Crystal record: La4Pt4IBr3 (Cm)

This crystal was modelled from LaPtI (P-3m1) by replacing 75% of the I by Br in an ordered pattern.

Method
r2SCAN+D3(BJ): meta-GGA DFT (our DFT code), gave the structure
HSE06+D3(BJ): hybrid DFT (VASP), at the r2SCAN+D3(BJ) geometry
rVV10: plane-wave DFT (our DFT code), relaxed for itself

Computing times, on virtual CPUs of a shared AMD EPYC server
Method | k-points | One run
r2SCAN+D3(BJ) (our DFT code) | 6×6×6 | 5.1 min on 2 CPUs
rVV10 (our DFT code) | 6×6×6 | 2.8 min on 2 CPUs
DSH (VASP) | 3×3×3 | not given
HSE06+D3(BJ) (VASP) | 3×3×3 | not given
One run is the wall time to compute the 12-atom cell from scratch, at fixed geometry with those k-points, plus any analysis of its bands, orbitals and charges, which differs between methods. One run of DSH (VASP) leaves out the run for its permittivity.

Spin-orbit coupling is left out of the properties listed below, though the crystal holds I and Pt. The formation energy's elemental references include the Br2 molecule and the I2 molecule.

Properties
Property | Method and value
Band gap (eV) | r2SCAN+D3(BJ) gives 1.39, HSE06+D3(BJ) gives 1.51, rVV10 gives 1.24
Formation energy (eV/atom) | r2SCAN+D3(BJ) gives −1.703, rVV10 gives −1.599
Volume per atom (Å³) | r2SCAN+D3(BJ) gives 30.26, rVV10 gives 31.01
Bulk modulus (GPa) | rVV10 gives 32
Shear modulus (GPa) | rVV10 gives 12

In r2SCAN+D3(BJ) the gap is nearly direct in this ordered cell.

Stability
At 0 K, r2SCAN+D3(BJ) finds no imaginary vibration at the zone centre.

Structure
The crystal is monoclinic (Cm). Its primitive cell in fractional coordinates:
a, b, c = 4.341, 7.509, 11.946 Å; α, β, γ = 108.19°, 100.47°, 90°
Br 0.6769 0.0061 0.3537
Br 0.1758 0.5113 0.3516
Br 0.325 0.9936 0.65
I 0.8131 0.4795 0.6262
La 0.9092 0.9125 0.8185
La 0.4104 0.4084 0.8207
La 0.5923 0.5924 0.1846
La 0.0931 0.0919 0.1863
Pt 0.9795 0.3126 0.959
Pt 0.4781 0.8118 0.9561
Pt 0.0228 0.691 0.0457
Pt 0.5238 0.1888 0.0477